Tetragonal Mg2ZnHgS4 from first principles

This crystal was built from Cd3HgS4 (P-43m) by replacing 33.3% of the Cd by Zn in an ordered pattern, then replacing Cd by Mg.

We optimised the atoms and lattice with plane-wave HSE06 in our DFT code, keeping the symmetry. For comparison we relaxed it with r2SCAN (our DFT code), PBEsol+U (VASP; U = 7.5 eV on Zn d) and the machine-learned potential PET-OMat-S.

Computing times, on virtual CPUs of a shared AMD EPYC server
Method | k-points | One run
HSE06 (our DFT code) | 5×5×5 | 68 s on 2 CPUs
r2SCAN (our DFT code) | 5×5×5 | 46 s on 1 CPU
PBEsol+U (VASP) | 5×5×5 | not given
rSCAN (GPAW) | 5×5×5 | not given
r2SCANh (VASP) | 3×3×3 | not given
PET-OMat-S | n/a | under 1 s on 1 CPU
One run is the wall time to compute the 8-atom cell from scratch, at fixed geometry with those k-points, plus any analysis of its bands, orbitals and charges, which differs between methods. Semilocal runs correct the energies, forces and stresses of r2SCANh (VASP) for a coarse k-mesh, and a single run's time leaves them out.

Spin-orbit coupling is left out of the properties listed below, though the crystal holds Hg. The formation energy's elemental references include the S8 molecule.

The crystal is tetragonal (P-42m). Its primitive cell in POSCAR format:
Mg2ZnHgS4
1.0
5.613 0 0
0 5.6897 0
0 0 5.6897
S Zn Mg Hg
4 1 2 1
Direct
0.2519 0.2638 0.2638
0.2519 0.7362 0.7362
0.7481 0.7362 0.2638
0.7481 0.2638 0.7362
0 0.5 0.5
0.5 0 0.5
0.5 0.5 0
0 0 0

Mg has 4 S at 2.45 Å; Zn has 4 S at 2.37 Å; Hg has 4 S at 2.55 Å.

Property | HSE06 | r2SCAN | PBEsol+U | PET-OMat-S
Band gap (eV) | 2.75 | 2.14 | 1.69 | n/a
Formation energy (eV/atom) | −1.083 | −1.127 | n/a | −0.934
Volume per atom (Å³) | 22.71 | 22.61 | 22.04 | 23.22
Bulk modulus (GPa) | n/a | n/a | n/a | 57
Harmonic-mean electron mass (m_e) | n/a | 0.208 | 0.183 | n/a
Harmonic-mean hole mass (m_e) | n/a | 0.60 | 0.46 | n/a

In HSE06 the gap is direct. HLE16 in the program VASP disagrees on the harmonic-mean hole mass, giving 0.83 m_e.

At 0 K, HSE06 finds no imaginary vibration at the zone centre.